Crystal record: Mn3Pt3Ni2 (P4mm)

This crystal was derived from Mn3Co3Ni2 (P4mm; itself made from Fe3Pt by substitution) by replacing Co by Pt.

Method
We optimised the atoms and lattice with plane-wave PBEsol in VASP, keeping the symmetry. We then ran rSCAN (Quantum ESPRESSO) on the result. For comparison we relaxed it with the machine-learned potential SevenNet-0.

Computing times, on virtual CPUs of a shared server
Method | k-points | One run
PBEsol (VASP) | 10×10×5 | not given
rSCAN (Quantum ESPRESSO) | 10×10×5 | 23 min on 16 CPUs
SevenNet-0 | n/a | under 1 s on 1 CPU
One run is the wall time to compute the 8-atom cell from scratch, at fixed geometry with those k-points, plus any analysis of its bands, orbitals and charges, which differs between methods.

The formation energy's elemental references include antiferromagnetic fcc Mn. Bulk Mn3Pt3Ni2 was computed with parallel spins. At its relaxed geometry under PBEsol, one antiparallel start ends about 180 meV per magnetic atom lower, so the moment, gap and stability given are not the ground state's.

Properties
Property | Method and value
Formation energy (eV/atom) | PBEsol gives −0.033, SevenNet-0 gives −0.112
Spin moment per atom (μB) | PBEsol gives 1.45, rSCAN gives 1.77
Volume per atom (Å³) | PBEsol gives 13.18, SevenNet-0 gives 13.52
Bulk modulus (GPa) | SevenNet-0 gives 221

It has no band gap in PBEsol, and the states at the Fermi level are mainly Mn d, Pt d and Ni d.

Stability
At 0 K, SevenNet-0 finds it unstable, with imaginary vibration in a supercell of 32 atoms (down to 28i cm⁻¹).

Structure
{"space_group": "P4mm (No. 99)", "abc_angstrom": [3.797, 3.797, 7.313], "angles": [90, 90, 90], "sites": [["Mn", "1b", 0.5, 0.5, 0.9941], ["Mn", "2c", 0, 0.5, 0.2487], ["Pt", "1b", 0.5, 0.5, 0.4809], ["Pt", "2c", 0, 0.5, 0.7592], ["Ni", "1a", 0, 0, 0.0133], ["Ni", "1a", 0, 0, 0.4961]]}